Relaxed structures: MgV2ZrO6

In MgV2ZrO6, one V atom in 8 (site 1 of 2) was replaced by Ti or Sn. All runs used one cell of 40 atoms, in which the atoms and the lattice relaxed.

MgV2ZrO6 (R3), spin-polarized, relaxed in r2SCAN:
{"group": "R3", "cell": {"a": 5.171, "c": 13.909}, "sites": [["Mg", "3a", 0, 0, 0.9994], ["O", "9b", 0.019, 0.7092, 0.3907], ["O", "9b", 0.0214, 0.311, 0.8899], ["V", "3a", 0, 0, 0.2936], ["V", "3a", 0, 0, 0.7899], ["Zr", "3a", 0, 0, 0.5024]]}

MgV2ZrO6 (R3), spin-polarized, relaxed in PBEsol:
{"group": "R3", "cell": {"a": 5.136, "c": 13.785}, "sites": [["Mg", "3a", 0, 0, 0.9996], ["O", "9b", 0.0184, 0.3796, 0.5558], ["O", "9b", 0.0192, 0.6416, 0.0563], ["V", "3a", 0, 0, 0.2963], ["V", "3a", 0, 0, 0.7921], ["Zr", "3a", 0, 0, 0.5027]]}

MgV2ZrO6 (R3), spin-polarized, relaxed in r2SCAN+D3(BJ)-ATM:
{"group": "R3", "cell": {"a": 5.16, "c": 13.866}, "sites": [["Mg", "3a", 0, 0, 0.9994], ["O", "9b", 0.0188, 0.709, 0.3906], ["O", "9b", 0.022, 0.311, 0.8899], ["V", "3a", 0, 0, 0.2936], ["V", "3a", 0, 0, 0.7898], ["Zr", "3a", 0, 0, 0.5027]]}

MgV2ZrO6 (R3), spin-polarized, relaxed in HSE06:
{"group": "R3", "cell": {"a": 5.17, "c": 13.91}, "sites": [["Mg", "3a", 0, 0, 0.9997], ["O", "9b", 0.0421, 0.3556, 0.7771], ["O", "9b", 0.0449, 0.6856, 0.2758], ["V", "3a", 0, 0, 0.2097], ["V", "3a", 0, 0, 0.7066], ["Zr", "3a", 0, 0, 0.4982]]}

MgV2ZrO6 (R3), spin-polarized, relaxed in HISS:
{"group": "R3", "cell": {"a": 5.164, "c": 13.874}, "sites": [["Mg", "3a", 0, 0, 0.9994], ["O", "9b", 0.042, 0.3559, 0.7773], ["O", "9b", 0.0457, 0.6858, 0.2758], ["V", "3a", 0, 0, 0.2095], ["V", "3a", 0, 0, 0.7068], ["Zr", "3a", 0, 0, 0.4983]]}

Ti substituting for V (site 1 of 2) in MgV2ZrO6 (R3), 1 in 8, spin-polarized, relaxed in r2SCAN:
{"group": "R3", "cell": {"a": 10.362, "c": 13.901}, "sites": [["Mg", "3a", 0, 0, 0.9966], ["Mg", "9b", 0.001, 0.4996, 0.9988], ["O", "9b", 0.0167, 0.3436, 0.2247], ["O", "9b", 0.0182, 0.1709, 0.7247], ["O", "9b", 0.023, 0.681, 0.722], ["O", "9b", 0.0264, 0.8456, 0.2237], ["O", "9b", 0.1506, 0.1456, 0.8876], ["O", "9b", 0.1549, 0.6769, 0.2224], ["O", "9b", 0.1587, 0.0118, 0.3926], ["O", "9b", 0.1588, 0.4781, 0.7234], ["Ti", "3a", 0, 0, 0.7863], ["V", "3a", 0, 0, 0.2994], ["V", "9b", 0.0014, 0.4984, 0.7908], ["V", "9b", 0.1646, 0.8308, 0.6272], ["Zr", "3a", 0, 0, 0.5022], ["Zr", "9b", 0.1667, 0.8273, 0.8365]]}

Ti substituting for V (site 1 of 2) in MgV2ZrO6 (R3), 1 in 8, spin-polarized, relaxed in PBEsol:
{"group": "R3", "cell": {"a": 10.293, "c": 13.799}, "sites": [["Mg", "3a", 0, 0, 0.9988], ["Mg", "9b", 0.1658, 0.3334, 0.3324], ["O", "9b", 0.0214, 0.3474, 0.2223], ["O", "9b", 0.0216, 0.6751, 0.7232], ["O", "9b", 0.0222, 0.174, 0.724], ["O", "9b", 0.0264, 0.8496, 0.2233], ["O", "9b", 0.1534, 0.1456, 0.8883], ["O", "9b", 0.1539, 0.677, 0.223], ["O", "9b", 0.1548, 0.4772, 0.7229], ["O", "9b", 0.1566, 0.0109, 0.39], ["Ti", "3a", 0, 0, 0.7885], ["V", "3a", 0, 0, 0.2976], ["V", "9b", 0.1652, 0.8302, 0.6289], ["V", "9b", 0.1668, 0.3347, 0.1255], ["Zr", "3a", 0, 0, 0.5022], ["Zr", "9b", 0.169, 0.8291, 0.8364]]}

Ti substituting for V (site 1 of 2) in MgV2ZrO6 (R3), 1 in 8, spin-polarized, relaxed in r2SCAN+D3(BJ)-ATM:
{"group": "R3", "cell": {"a": 10.342, "c": 13.859}, "sites": [["Mg", "3a", 0, 0, 0.9967], ["Mg", "9b", 0.001, 0.4995, 0.9988], ["O", "9b", 0.0169, 0.3437, 0.2247], ["O", "9b", 0.0181, 0.1711, 0.7246], ["O", "9b", 0.0227, 0.6807, 0.722], ["O", "9b", 0.0266, 0.846, 0.2237], ["O", "9b", 0.1505, 0.1454, 0.8876], ["O", "9b", 0.1547, 0.677, 0.2225], ["O", "9b", 0.1587, 0.0115, 0.3925], ["O", "9b", 0.1591, 0.4783, 0.7234], ["Ti", "3a", 0, 0, 0.7863], ["V", "3a", 0, 0, 0.2994], ["V", "9b", 0.0013, 0.4983, 0.7908], ["V", "9b", 0.1646, 0.8307, 0.6272], ["Zr", "3a", 0, 0, 0.5026], ["Zr", "9b", 0.1667, 0.8272, 0.8366]]}

Ti substituting for V (site 1 of 2) in MgV2ZrO6 (R3), 1 in 8, spin-polarized, relaxed in HSE06:
{"group": "R3", "cell": {"a": 10.368, "c": 13.898}, "sites": [["Mg", "3a", 0, 0, 0.9978], ["Mg", "9b", 0.001, 0.5005, 0.9995], ["O", "9b", 0.0166, 0.3424, 0.2253], ["O", "9b", 0.0195, 0.1707, 0.7257], ["O", "9b", 0.0247, 0.6819, 0.7222], ["O", "9b", 0.0266, 0.8405, 0.2221], ["O", "9b", 0.151, 0.1454, 0.8871], ["O", "9b", 0.1563, 0.6755, 0.2228], ["O", "9b", 0.159, 0.4763, 0.7238], ["O", "9b", 0.1609, 0.0099, 0.3946], ["Ti", "3a", 0, 0, 0.7864], ["V", "3a", 0, 0, 0.2968], ["V", "9b", 0.0002, 0.5017, 0.2926], ["V", "9b", 0.0013, 0.4987, 0.7911], ["Zr", "3a", 0, 0, 0.4977], ["Zr", "9b", 0.1671, 0.828, 0.8362]]}

Ti substituting for V (site 1 of 2) in MgV2ZrO6 (R3), 1 in 8, spin-polarized, relaxed in HISS:
{"group": "R3", "cell": {"a": 10.358, "c": 13.872}, "sites": [["Mg", "3a", 0, 0, 0.9985], ["Mg", "9b", 0.0014, 0.501, 0.9997], ["O", "9b", 0.0172, 0.3421, 0.2254], ["O", "9b", 0.0196, 0.1705, 0.7261], ["O", "9b", 0.025, 0.6819, 0.7221], ["O", "9b", 0.0261, 0.8383, 0.2215], ["O", "9b", 0.1508, 0.1449, 0.8868], ["O", "9b", 0.1566, 0.6752, 0.2231], ["O", "9b", 0.1587, 0.4756, 0.7237], ["O", "9b", 0.1603, 0.0091, 0.3953], ["Ti", "3a", 0, 0, 0.7869], ["V", "3a", 0, 0, 0.2951], ["V", "9b", 0.0006, 0.4989, 0.7911], ["V", "9b", 0.0006, 0.5013, 0.2925], ["Zr", "3a", 0, 0, 0.4973], ["Zr", "9b", 0.1671, 0.8288, 0.8358]]}

Sn substituting for V (site 1 of 2) in MgV2ZrO6 (R3), 1 in 8, spin-polarized, relaxed in r2SCAN:
{"group": "R3", "cell": {"a": 10.412, "c": 13.961}, "sites": [["Mg", "3a", 0, 0, 0.9991], ["Mg", "9b", 0.0027, 0.5003, 0.9984], ["O", "9b", 0.0001, 0.8489, 0.8895], ["O", "9b", 0.0171, 0.1814, 0.7234], ["O", "9b", 0.0172, 0.3442, 0.2242], ["O", "9b", 0.0236, 0.6826, 0.7226], ["O", "9b", 0.0284, 0.8474, 0.2236], ["O", "9b", 0.1558, 0.6768, 0.2224], ["O", "9b", 0.1587, 0.0135, 0.3919], ["O", "9b", 0.1596, 0.4798, 0.7238], ["Sn", "3a", 0, 0, 0.788], ["V", "3a", 0, 0, 0.2998], ["V", "9b", 0.0001, 0.5024, 0.2934], ["V", "9b", 0.0002, 0.4986, 0.7906], ["Zr", "3a", 0, 0, 0.5017], ["Zr", "9b", 0.1724, 0.8264, 0.8359]]}

Sn substituting for V (site 1 of 2) in MgV2ZrO6 (R3), 1 in 8, spin-polarized, relaxed in PBEsol:
{"group": "R3", "cell": {"a": 10.352, "c": 13.861}, "sites": [["Mg", "3a", 0, 0, 0.0006], ["Mg", "9b", 0.0024, 0.5007, 0.9985], ["O", "9b", 0.0196, 0.1844, 0.7238], ["O", "9b", 0.0225, 0.6771, 0.7238], ["O", "9b", 0.0227, 0.3493, 0.2221], ["O", "9b", 0.0296, 0.8519, 0.223], ["O", "9b", 0.1536, 0.1534, 0.8903], ["O", "9b", 0.1548, 0.6762, 0.2232], ["O", "9b", 0.1563, 0.4793, 0.723], ["O", "9b", 0.1564, 0.0124, 0.3893], ["Sn", "3a", 0, 0, 0.7886], ["V", "3a", 0, 0, 0.2976], ["V", "9b", 0.1646, 0.8298, 0.6283], ["V", "9b", 0.1676, 0.8312, 0.1252], ["Zr", "3a", 0, 0, 0.501], ["Zr", "9b", 0.1718, 0.3488, 0.836]]}

Sn substituting for V (site 1 of 2) in MgV2ZrO6 (R3), 1 in 8, spin-polarized, relaxed in r2SCAN+D3(BJ)-ATM:
{"group": "R3", "cell": {"a": 10.392, "c": 13.918}, "sites": [["Mg", "3a", 0, 0, 0.9991], ["Mg", "9b", 0.0027, 0.5003, 0.9984], ["O", "9b", 0.0171, 0.1814, 0.7233], ["O", "9b", 0.0174, 0.3445, 0.2242], ["O", "9b", 0.0233, 0.6823, 0.7226], ["O", "9b", 0.0287, 0.8479, 0.2237], ["O", "9b", 0.1511, 0.1511, 0.8896], ["O", "9b", 0.1557, 0.6769, 0.2224], ["O", "9b", 0.1587, 0.0134, 0.3917], ["O", "9b", 0.1598, 0.48, 0.7237], ["Sn", "3a", 0, 0, 0.7879], ["V", "3a", 0, 0, 0.2997], ["V", "9b", 0, 0.5024, 0.2934], ["V", "9b", 0.0002, 0.4985, 0.7906], ["Zr", "3a", 0, 0, 0.5019], ["Zr", "9b", 0.1724, 0.8263, 0.8362]]}

Sn substituting for V (site 1 of 2) in MgV2ZrO6 (R3), 1 in 8, spin-polarized, relaxed in HSE06:
{"group": "R3", "cell": {"a": 10.417, "c": 13.948}, "sites": [["Mg", "3a", 0, 0, 0.0007], ["Mg", "9b", 0.0026, 0.5008, 0.9992], ["O", "9b", 0.0172, 0.343, 0.2245], ["O", "9b", 0.0195, 0.1822, 0.7237], ["O", "9b", 0.0247, 0.683, 0.723], ["O", "9b", 0.0285, 0.8422, 0.2221], ["O", "9b", 0.1525, 0.1508, 0.889], ["O", "9b", 0.1577, 0.6758, 0.2227], ["O", "9b", 0.1597, 0.4785, 0.7243], ["O", "9b", 0.1608, 0.0115, 0.3939], ["Sn", "3a", 0, 0, 0.7879], ["V", "3a", 0, 0, 0.2968], ["V", "9b", 0.0004, 0.5018, 0.2924], ["V", "9b", 0.1658, 0.3337, 0.1243], ["Zr", "3a", 0, 0, 0.4974], ["Zr", "9b", 0.1726, 0.8271, 0.8357]]}

Sn substituting for V (site 1 of 2) in MgV2ZrO6 (R3), 1 in 8, spin-polarized, relaxed in HISS:
{"group": "R3", "cell": {"a": 10.404, "c": 13.918}, "sites": [["Mg", "3a", 0, 0, 0.0014], ["Mg", "9b", 0.0028, 0.5012, 0.9995], ["O", "9b", 0.0178, 0.3423, 0.2245], ["O", "9b", 0.0196, 0.1811, 0.7242], ["O", "9b", 0.0251, 0.6827, 0.7231], ["O", "9b", 0.0279, 0.84, 0.2215], ["O", "9b", 0.1523, 0.1498, 0.8885], ["O", "9b", 0.1578, 0.6752, 0.2232], ["O", "9b", 0.1595, 0.4774, 0.7241], ["O", "9b", 0.16, 0.0105, 0.3947], ["Sn", "3a", 0, 0, 0.7883], ["V", "3a", 0, 0, 0.2951], ["V", "9b", 0.0006, 0.5012, 0.2922], ["V", "9b", 0.1666, 0.3344, 0.1243], ["Zr", "3a", 0, 0, 0.4972], ["Zr", "9b", 0.1719, 0.8277, 0.8355]]}
